Relaxed structures: NbW2C2N

In NbW2C2N, every W atom was replaced by Ti, Cr or Mo. Each began in the structure of NbW2C2N, and the atoms and the lattice relaxed within its symmetry.

NbW2C2N (Amm2), relaxed in PBEsol (our DFT code):
{"group": "Amm2", "cell": {"a": 2.834, "b": 8.747, "c": 5.052}, "sites": [["C", "4e", 0.5, 0.1708, 0.8377], ["N", "2b", 0.5, 0, 0.3264], ["Nb", "2a", 0, 0, 0.666], ["W", "4d", 0, 0.167, 0.1661]]}

NbW2C2N (Amm2), relaxed in LDA (VASP):
{"group": "Amm2", "cell": {"a": 2.828, "b": 8.726, "c": 5.043}, "sites": [["C", "4e", 0.5, 0.1715, 0.8385], ["N", "2b", 0.5, 0, 0.3245], ["Nb", "2a", 0, 0, 0.666], ["W", "4d", 0, 0.1668, 0.1662]]}

NbW2C2N (Amm2), relaxed in optPBE-vdW (VASP):
{"group": "Amm2", "cell": {"a": 2.869, "b": 8.854, "c": 5.109}, "sites": [["C", "4e", 0.5, 0.1704, 0.1627], ["N", "2b", 0.5, 0, 0.6727], ["Nb", "2a", 0, 0, 0.3335], ["W", "4d", 0, 0.1674, 0.8343]]}

NbTi2C2N (Amm2), relaxed in optPBE-vdW (VASP):
{"group": "Amm2", "cell": {"a": 2.772, "b": 9.054, "c": 5.224}, "sites": [["C", "4e", 0.5, 0.166, 0.1663], ["N", "2b", 0.5, 0, 0.6673], ["Nb", "2a", 0, 0, 0.3349], ["Ti", "4d", 0, 0.1657, 0.8326]]}

NbTi2C2N (Amm2), relaxed in r2SCAN (our DFT code):
{"group": "Amm2", "cell": {"a": 2.748, "b": 9.011, "c": 5.205}, "sites": [["C", "4e", 0.5, 0.1662, 0.8341], ["N", "2b", 0.5, 0, 0.3322], ["Nb", "2a", 0, 0, 0.6652], ["Ti", "4d", 0, 0.1658, 0.1672]]}

NbTi2C2N (Amm2), relaxed in HSE06 (our DFT code):
{"group": "Amm2", "cell": {"a": 2.733, "b": 8.963, "c": 5.178}, "sites": [["C", "4e", 0.5, 0.1663, 0.8342], ["N", "2b", 0.5, 0, 0.3323], ["Nb", "2a", 0, 0, 0.6648], ["Ti", "4d", 0, 0.1664, 0.1673]]}

NbCr2C2N (Amm2), relaxed in optPBE-vdW (VASP):
{"group": "Amm2", "cell": {"a": 2.716, "b": 8.453, "c": 4.896}, "sites": [["C", "4e", 0.5, 0.1772, 0.8448], ["Cr", "4d", 0, 0.1663, 0.1661], ["N", "2b", 0.5, 0, 0.315], ["Nb", "2a", 0, 0, 0.6632]]}

NbCr2C2N (Amm2), relaxed in HSE06 (our DFT code):
{"group": "Amm2", "cell": {"a": 2.678, "b": 8.319, "c": 4.819}, "sites": [["C", "4e", 0.5, 0.1775, 0.8465], ["Cr", "4d", 0, 0.1666, 0.1657], ["N", "2b", 0.5, 0, 0.3133], ["Nb", "2a", 0, 0, 0.6623]]}

NbMo2C2N (Amm2), relaxed in LDA (VASP):
{"group": "Amm2", "cell": {"a": 2.81, "b": 8.714, "c": 5.034}, "sites": [["C", "4e", 0.5, 0.1716, 0.8382], ["Mo", "4d", 0, 0.1663, 0.1664], ["N", "2b", 0.5, 0, 0.3254], ["Nb", "2a", 0, 0, 0.6653]]}

NbMo2C2N (Amm2), relaxed in optPBE-vdW (VASP):
{"group": "Amm2", "cell": {"a": 2.852, "b": 8.851, "c": 5.104}, "sites": [["C", "4e", 0.5, 0.1698, 0.1636], ["Mo", "4d", 0, 0.1668, 0.8339], ["N", "2b", 0.5, 0, 0.6706], ["Nb", "2a", 0, 0, 0.3343]]}

NbMo2C2N (Amm2), relaxed in r2SCAN (our DFT code):
{"group": "Amm2", "cell": {"a": 2.833, "b": 8.801, "c": 5.076}, "sites": [["C", "4e", 0.5, 0.17, 0.1633], ["Mo", "4d", 0, 0.1667, 0.8338], ["N", "2b", 0.5, 0, 0.6712], ["Nb", "2a", 0, 0, 0.3344]]}

NbMo2C2N (Amm2), relaxed in HISS (our DFT code):
{"group": "Amm2", "cell": {"a": 2.807, "b": 8.707, "c": 5.021}, "sites": [["C", "4e", 0.5, 0.17, 0.1631], ["Mo", "4d", 0, 0.1668, 0.8338], ["N", "2b", 0.5, 0, 0.6716], ["Nb", "2a", 0, 0, 0.3345]]}

NbMo2C2N (Amm2), relaxed in HSE06 (our DFT code):
{"group": "Amm2", "cell": {"a": 2.816, "b": 8.739, "c": 5.038}, "sites": [["C", "4e", 0.5, 0.17, 0.1632], ["Mo", "4d", 0, 0.1666, 0.8337], ["N", "2b", 0.5, 0, 0.6716], ["Nb", "2a", 0, 0, 0.3346]]}

NbCr2C2N (Amm2), held on the lattice of NbW2C2N, relaxed in PBEsol (our DFT code):
{"group": "Amm2", "cell": {"a": 2.834, "b": 8.747, "c": 5.052}, "sites": [["C", "4e", 0.5, 0.1754, 0.8424], ["Cr", "4d", 0, 0.1669, 0.166], ["N", "2b", 0.5, 0, 0.3203], ["Nb", "2a", 0, 0, 0.6631]]}

NbCr2C2N (Amm2), held on the lattice of NbW2C2N, relaxed in optPBE-vdW (VASP):
{"group": "Amm2", "cell": {"a": 2.869, "b": 8.854, "c": 5.109}, "sites": [["C", "4e", 0.5, 0.1742, 0.1584], ["Cr", "4d", 0, 0.1673, 0.8345], ["N", "2b", 0.5, 0, 0.6776], ["Nb", "2a", 0, 0, 0.3367]]}

NbCr2C2N (Amm2), held on the lattice of NbW2C2N, relaxed in r2SCAN (our DFT code):
{"group": "Amm2", "cell": {"a": 2.846, "b": 8.795, "c": 5.078}, "sites": [["C", "4e", 0.5, 0.1744, 0.8425], ["Cr", "4d", 0, 0.1675, 0.1653], ["N", "2b", 0.5, 0, 0.3215], ["Nb", "2a", 0, 0, 0.663]]}

NbCr2C2N (Amm2), held on the lattice of NbW2C2N, relaxed in HSE06 (our DFT code):
{"group": "Amm2", "cell": {"a": 2.833, "b": 8.752, "c": 5.05}, "sites": [["C", "4e", 0.5, 0.1737, 0.1554], ["Cr", "4d", 0, 0.1681, 0.8365], ["N", "2b", 0.5, 0, 0.6786], ["Nb", "2a", 0, 0, 0.3378]]}
